Relaxed structures: Ni2GeSi

Films of Ni2GeSi with (001) faces were cut to different thicknesses. Each has the bulk's composition, and bare surfaces. The in-plane lattice was held at the bulk's, and all atoms relaxed.

The (001) surface of Ni2GeSi (P21), 4.7 Å film, relaxed in PBE (VASP):
8
Lattice="4.6528 0 0 0 4.5524 0 0 0 16.8331" pbc="T T F"
Ge 4.059 0.445 6.765
Ni 1.776 4.068 7.132
Si 1.739 1.823 7.578
Ni 4.118 2.77 7.715
Ni 0.373 0.493 9.118
Si 2.751 4.099 9.255
Ni 2.714 1.792 9.701
Ge 0.432 2.721 10.068

The (001) surface of Ni2GeSi (P21), 9.4 Å film, relaxed in PBE (VASP):
16
Lattice="4.6528 0 0 0 4.5524 0 0 0 21.5329" pbc="T T F"
Ge 3.376 0.534 6.435
Ni 3.875 2.794 6.968
Si 1.275 1.795 7.288
Ni 1.546 4.033 8.028
Si 3.837 3.917 8.872
Ni 2.844 1.575 9.026
Ge 1.388 2.939 10.24
Ni 0.492 0.622 10.37
Ni 3.836 2.898 11.163
Ge 2.941 0.663 11.293
Ni 1.485 3.851 12.507
Si 0.491 1.641 12.661
Ni 2.782 1.757 13.505
Si 3.054 4.071 14.245
Ni 0.454 0.518 14.564
Ge 0.953 2.81 15.098

The (001) surface of Ni2GeSi (P21), 14.1 Å film, relaxed in PBE (VASP):
24
Lattice="4.6528 0 0 0 4.5524 0 0 0 26.2327" pbc="T T F"
Ge 3.385 0.56 6.401
Ni 3.886 2.828 6.958
Si 1.32 1.872 7.252
Ni 1.539 4.096 8.069
Si 3.823 3.989 8.84
Ni 2.863 1.664 9.038
Ge 1.277 2.901 10.22
Ni 0.432 0.592 10.426
Ge 2.809 0.63 11.228
Ni 3.806 2.853 11.37
Ni 1.384 3.828 12.641
Si 0.496 1.499 12.711
Si 3.671 3.775 13.521
Ni 2.782 1.552 13.591
Ni 0.36 0.577 14.862
Ge 1.358 2.907 15.004
Ni 3.735 2.869 15.807
Ge 2.89 0.625 16.013
Ni 1.303 3.941 17.195
Si 0.343 1.713 17.392
Ni 2.627 1.82 18.163
Si 2.846 4.148 18.98
Ni 0.281 0.552 19.274
Ge 0.782 2.837 19.832
